MnFeNiPt5 (Immm)

This crystal was modelled from MnFeNi6 (Fm-3m; itself made from Ni3Fe by substitution) by replacing 83.3% of the Ni by Pt in an ordered pattern.

How was it computed?
We optimised the atoms and lattice with plane-wave PBEsol, keeping the symmetry. For comparison we relaxed it with the machine-learned potential PET-OMat-S.

Computing times, on virtual CPUs of a shared Intel Xeon (Granite Rapids) server
Method | k-points | One run
PBEsol | 10×10×10 | 96 s on 8 CPUs
PET-OMat-S | n/a | under 1 s on 1 CPU
One run is the wall time to compute the 8-atom cell from scratch, at fixed geometry with those k-points, plus any analysis of its bands, orbitals and charges, which differs between methods.

The formation energy's elemental references include antiferromagnetic fcc Mn. Bulk MnFeNiPt5 was computed with parallel spins. At its relaxed geometry under PBEsol, the lower of two antiparallel starts ends about 35 meV per magnetic atom higher, and no other order was tried.

Where are the atoms?
The crystal is orthorhombic (Immm). Its primitive cell in extended XYZ format, in Å:
8
Lattice="-2.6762 -2.6754 3.8365 -2.7132 2.7132 3.8371 -5.3886 0.037 0.0005" pbc="T T T"
Mn 0 0 0
Fe -5.389 0.037 3.837
Pt -1.338 -1.338 1.918
Pt -2.694 0.019 0
Pt -1.357 1.357 1.919
Pt -4.051 1.375 1.919
Pt -2.695 0.019 3.837
Ni -4.032 -1.319 1.919

What does the calculation predict?
Property | PBEsol | PET-OMat-S
Formation energy (eV/atom) | −0.236 | −0.275
Spin moment per atom (μB) | 1.14 | n/a
Volume per atom (Å³) | 13.92 | 14.45
Bulk modulus (GPa) | n/a | 170

It has no band gap in PBEsol.

What is known of its stability?
At 0 K, PET-OMat-S finds no imaginary vibration in a supercell of 64 atoms. Its PBEsol energy of mixing from MnFeNi6 and MnFePt6 in the Fm-3m structure is −11 meV/atom.